Relaxed structures: BSbO4

Films of BSbO4 with (100) faces were cut to different thicknesses. Each has the bulk's composition, and bare surfaces. The in-plane lattice was held at the bulk's, and all atoms relaxed.

The (100) surface of BSbO4 (I-4), 4.8 Å film, relaxed in r2SCAN (VASP):
12
Lattice="4.7514 0 0 0 6.9885 0 0 0 17.3003" pbc="T T F"
O 3.693 4.52 6.755
Sb 2.206 3.34 7.279
O 1.005 5.564 7.274
B 4.346 5.404 7.542
O 1.356 4.712 8.475
O 3.809 6.161 8.532
O 1.019 1.217 8.825
O 3.318 2.667 8.768
B 2.781 1.91 9.758
O 1.371 2.07 10.027
Sb 0.17 6.835 10.021
O 3.434 1.026 10.545

The (100) surface of BSbO4 (I-4), 4.8 Å film, relaxed in PBEsol (VASP):
12
Lattice="4.7806 0 0 0 6.9238 0 0 0 17.3003" pbc="T T F"
O 3.715 4.418 6.731
O 1.006 5.483 7.192
Sb 2.191 3.292 7.336
B 4.374 5.332 7.484
O 1.381 4.769 8.465
O 3.844 6.131 8.453
O 1.009 1.307 8.836
O 3.327 2.669 8.848
B 2.797 1.871 9.817
Sb 0.199 6.754 9.964
O 1.384 2.022 10.108
O 3.456 0.956 10.569

The (100) surface of BSbO4 (I-4), 4.8 Å film, relaxed in LDA (CP2K):
12
Lattice="4.7125 0 0 0 6.8127 0 0 0 17.3003" pbc="T T F"
O 3.664 4.351 6.709
O 0.971 5.462 7.23
Sb 2.157 3.199 7.338
B 4.285 5.257 7.493
O 1.326 4.69 8.453
O 3.722 5.996 8.485
O 1.03 1.283 8.847
O 3.347 2.589 8.816
B 2.784 1.85 9.807
Sb 0.199 6.605 9.962
O 1.386 2.056 10.07
O 3.405 0.945 10.591

The (100) surface of BSbO4 (I-4), 7.2 Å film, relaxed in r2SCAN (VASP):
18
Lattice="4.7514 0 0 0 6.9885 0 0 0 19.6907" pbc="T T F"
O 3.952 4.325 6.839
O 1.167 5.694 7.028
Sb 2.375 3.259 7.242
B 4.656 5.26 7.559
O 1.375 4.78 8.237
O 3.958 6.075 8.475
O 3.159 2.635 8.895
O 1.432 1.038 9.028
Sb 0 0.131 9.845
B 2.376 1.876 9.845
O 3.319 1.038 10.662
O 1.592 2.635 10.796
O 0.793 6.075 11.216
O 3.377 4.78 11.454
B 0.096 5.26 12.132
Sb 2.376 3.259 12.448
O 3.584 5.694 12.663
O 0.799 4.325 12.852

The (100) surface of BSbO4 (I-4), 7.2 Å film, relaxed in PBEsol (VASP):
18
Lattice="4.7806 0 0 0 6.9238 0 0 0 19.6907" pbc="T T F"
O 4.008 4.261 6.826
O 1.192 5.659 7.006
Sb 2.403 3.226 7.243
B 4.718 5.196 7.563
O 1.375 4.771 8.227
O 3.983 6.015 8.461
O 3.198 2.605 8.906
O 1.457 1.026 9.005
Sb 0 0.142 9.845
B 2.39 1.849 9.845
O 3.324 1.026 10.686
O 1.582 2.605 10.785
O 0.797 6.015 11.23
O 3.406 4.771 11.463
B 0.063 5.196 12.128
Sb 2.377 3.226 12.448
O 3.589 5.659 12.684
O 0.772 4.261 12.864

The (100) surface of BSbO4 (I-4), 7.2 Å film, relaxed in LDA (CP2K):
18
Lattice="4.7125 0 0 0 6.8127 0 0 0 19.6907" pbc="T T F"
O 3.962 4.184 6.817
O 1.162 5.616 7.046
Sb 2.361 3.147 7.277
B 4.635 5.121 7.574
O 1.349 4.731 8.252
O 3.871 5.905 8.47
O 3.19 2.554 8.937
O 1.451 0.993 8.984
Sb 0 0.12 9.845
B 2.356 1.804 9.845
O 3.261 0.993 10.707
O 1.522 2.554 10.754
O 0.841 5.905 11.221
O 3.364 4.731 11.439
B 0.077 5.121 12.117
Sb 2.351 3.147 12.413
O 3.55 5.616 12.644
O 0.751 4.184 12.874

The (100) surface of BSbO4 (I-4), 9.6 Å film, relaxed in r2SCAN (VASP):
24
Lattice="4.7514 0 0 0 6.9885 0 0 0 22.0812" pbc="T T F"
O 3.957 4.289 6.843
O 1.164 5.679 7.011
Sb 2.375 3.231 7.238
B 4.661 5.228 7.563
O 1.364 4.763 8.22
O 3.957 6.051 8.466
O 3.138 2.625 8.906
O 1.375 1.071 9.035
B 2.377 1.836 9.834
Sb 4.745 0.085 9.861
O 3.28 0.979 10.634
O 1.575 2.599 10.828
O 0.8 6.093 11.253
O 3.847 4.473 11.447
Sb 2.382 3.58 12.22
B 4.75 5.33 12.247
O 1.001 4.566 13.046
O 3.989 6.12 13.175
O 3.17 2.557 13.615
O 1.012 1.269 13.861
B 2.466 1.733 14.518
Sb 0.001 6.725 14.843
O 1.212 2.185 15.07
O 3.17 0.794 15.238

The (100) surface of BSbO4 (I-4), 9.6 Å film, relaxed in PBEsol (VASP):
24
Lattice="4.7806 0 0 0 6.9238 0 0 0 22.0812" pbc="T T F"
O 4.005 4.214 6.823
O 1.182 5.63 6.979
Sb 2.394 3.19 7.249
B 4.71 5.165 7.544
O 1.368 4.757 8.211
O 3.973 6.002 8.421
O 3.179 2.596 8.927
O 1.379 1.093 9.017
Sb 4.761 0.095 9.838
B 2.388 1.819 9.849
O 3.271 0.942 10.649
O 1.583 2.578 10.84
O 0.808 6.04 11.241
O 3.9 4.404 11.433
Sb 2.41 3.557 12.243
B 0.002 5.281 12.233
O 1.012 4.555 13.065
O 3.992 6.058 13.155
O 3.198 2.54 13.66
O 1.023 1.295 13.87
B 2.461 1.704 14.538
Sb 4.777 6.652 14.832
O 1.208 2.168 15.102
O 3.166 0.752 15.258

The (100) surface of BSbO4 (I-4), 9.6 Å film, relaxed in LDA (CP2K):
24
Lattice="4.7125 0 0 0 6.8127 0 0 0 22.0812" pbc="T T F"
O 3.936 4.154 6.84
O 1.151 5.572 7.078
Sb 2.334 3.115 7.308
B 4.609 5.095 7.59
O 1.319 4.694 8.292
O 3.847 5.902 8.463
O 1.368 1.061 9.022
O 3.18 2.519 8.96
Sb 4.677 0.091 9.866
B 2.351 1.781 9.871
O 3.198 0.925 10.71
O 1.526 2.562 10.809
O 0.83 5.968 11.272
O 3.871 4.331 11.372
Sb 2.392 3.498 12.215
B 0.005 5.187 12.21
O 0.989 4.467 13.06
O 3.889 5.926 13.121
O 3.222 2.496 13.618
O 1.037 1.287 13.789
B 2.46 1.688 14.491
Sb 0.022 6.521 14.773
O 1.205 2.166 15.003
O 3.133 0.747 15.241

The (100) surface of BSbO4 (I-4), 12.0 Å film, relaxed in r2SCAN (VASP):
30
Lattice="4.7514 0 0 0 6.9885 0 0 0 24.4716" pbc="T T F"
O 3.838 4.343 6.847
O 1.1 5.562 7.193
Sb 2.275 3.24 7.318
B 4.498 5.291 7.546
O 1.408 4.711 8.414
O 3.877 6.099 8.484
O 3.179 2.557 8.895
O 1.407 1.024 9.053
Sb 0.004 0.077 9.877
B 2.408 1.809 9.85
O 3.308 0.977 10.677
O 1.593 2.596 10.807
O 0.791 6.078 11.272
O 3.794 4.506 11.446
Sb 2.376 3.547 12.236
B 0 5.289 12.236
O 0.957 4.506 13.026
O 3.96 6.078 13.199
O 3.159 2.596 13.664
O 1.443 0.977 13.794
Sb 4.748 0.077 14.595
B 2.343 1.809 14.621
O 3.344 1.024 15.418
O 1.573 2.557 15.577
O 0.875 6.099 15.987
O 3.343 4.711 16.058
B 0.254 5.291 16.926
Sb 2.476 3.24 17.153
O 3.651 5.562 17.278
O 0.913 4.343 17.625

The (100) surface of BSbO4 (I-4), 12.0 Å film, relaxed in PBEsol (VASP):
30
Lattice="4.7806 0 0 0 6.9238 0 0 0 24.4716" pbc="T T F"
O 3.987 4.208 6.817
O 1.168 5.616 6.989
Sb 2.38 3.176 7.238
B 4.694 5.149 7.549
O 1.35 4.731 8.214
O 3.959 5.977 8.436
O 3.173 2.565 8.904
O 1.381 1.051 9.015
Sb 4.753 0.075 9.846
B 2.382 1.799 9.837
O 3.274 0.946 10.655
O 1.572 2.577 10.806
O 0.797 6.043 11.267
O 3.823 4.486 11.432
Sb 2.39 3.528 12.236
B 0 5.264 12.236
O 0.958 4.486 13.039
O 3.983 6.043 13.204
O 3.209 2.577 13.665
O 1.506 0.946 13.817
Sb 0.027 0.075 14.626
B 2.399 1.799 14.635
O 3.4 1.051 15.456
O 1.608 2.565 15.568
O 0.822 5.977 16.035
O 3.431 4.731 16.258
B 0.086 5.149 16.922
Sb 2.401 3.176 17.234
O 3.613 5.616 17.482
O 0.794 4.208 17.655

The (100) surface of BSbO4 (I-4), 12.0 Å film, relaxed in LDA (CP2K):
30
Lattice="4.7125 0 0 0 6.8127 0 0 0 24.4716" pbc="T T F"
O 3.942 4.137 6.856
O 1.156 5.555 7.097
Sb 2.341 3.1 7.323
B 4.616 5.075 7.611
O 1.317 4.677 8.312
O 3.85 5.884 8.481
O 1.382 1.025 9.04
O 3.185 2.499 8.973
Sb 4.681 0.07 9.885
B 2.356 1.762 9.886
O 3.212 0.92 10.732
O 1.521 2.55 10.807
O 0.826 5.949 11.3
O 3.788 4.411 11.405
Sb 2.356 3.481 12.236
B 0 5.182 12.236
O 0.925 4.411 13.067
O 3.886 5.949 13.172
O 1.501 0.92 13.74
O 3.192 2.55 13.665
Sb 0.031 0.07 14.587
B 2.356 1.762 14.586
O 3.33 1.025 15.432
O 1.527 2.499 15.499
O 0.863 5.884 15.991
O 3.396 4.677 16.16
B 0.096 5.075 16.86
Sb 2.372 3.1 17.149
O 3.557 5.555 17.375
O 0.771 4.137 17.616
